Monoclinic ErMn8Si3 from first principles

The starting structure is that of TbNi8Si3 (C2/c), with Tb replaced by Er, and Ni replaced by Mn.

VASP relaxed the atoms and the lattice in PBE, with PBE PAW potentials (Si, Mn_pv, Er_3), a 520 eV cutoff, Gaussian smearing of 0.1 eV and 5×5×4 k-points along the computed cell's own vectors. The spins are collinear and spin–orbit coupling is left out, so no moment has an orbital part. An atom's moment is the part within a sphere round it, so the atoms' moments needn't add up to the cell's. In a test, such moments on V to Ni lay typically 0.2 to 0.4 μB from measured ordered moments.

Computing times, on virtual CPUs of a shared server
Method | k-points | Work | Runs | Total CPU time
PBE (VASP) | 5×5×4 | 1 cell of 24 atoms, relaxed | 3 | 12 h
A total includes any relaxation, mostly from another method's geometry, and further runs for band edges, spin states, other properties or references, whose cells and meshes can differ.

The 4f electrons of Er are frozen in the core, as in Er³⁺, so no computed moment includes theirs. By Hund's rules the free ion has 9 μB, from spin and orbit together, and a crystal's field can lower that. The PBE formation energy is against the pure elements, each relaxed by the same method, and has no fitted corrections. In a test on known compounds, such values lay typically 0.05 eV per atom from measured enthalpies, and over 0.18 in one case of ten. It doesn't show whether the crystal is stable against other compounds.

The crystal is monoclinic, C2/c (No. 15), with a = 6.327 Å, b = 13.869 Å, c = 7.504 Å, β = 112.8°. These and the sites are of the conventional cell, and the computed one has 24 atoms.

Element | Site | Position | Spin moment in PBE, without the 4f electrons of Er (μB)
Si | 8f | 0.2585, 0.4597, 0.1641 | −0.02
Si | 4d | 1/4, 3/4, 0 | −0.04
Mn | 8f | 0.4745, 0.3324, 0.0820 | −0.76
Mn | 8f | 0.1585, 0.2856, 0.1474 | 0.80
Mn | 8f | 0.1419, 0.4129, 0.4200 | 1.32
Mn | 4e | 0, 0.1216, 1/4 | 2.35
Mn | 4a | 0, 0, 0 | −0.74
Er | 4e | 0, 0.6203, 1/4 | −0.10

Net spin moment of the 24-atom cell, without the 4f electrons of Er: PBE gives 8.37 μB
Formation energy: PBE gives −0.318 eV/atom
Volume: PBE gives 12.65 Å³ per atom

In PBE the state given has antiparallel spins that don't cancel, and no gap or one of under 0.1 eV. Its spins started with sizes of 4 μB on Mn. The crystal was relaxed from a start with parallel spins. No other order was tried, so the true one is left open. The relaxation kept the symmetry of the atoms and their starting spins. Any distortions of under 0.02 Å were then averaged out.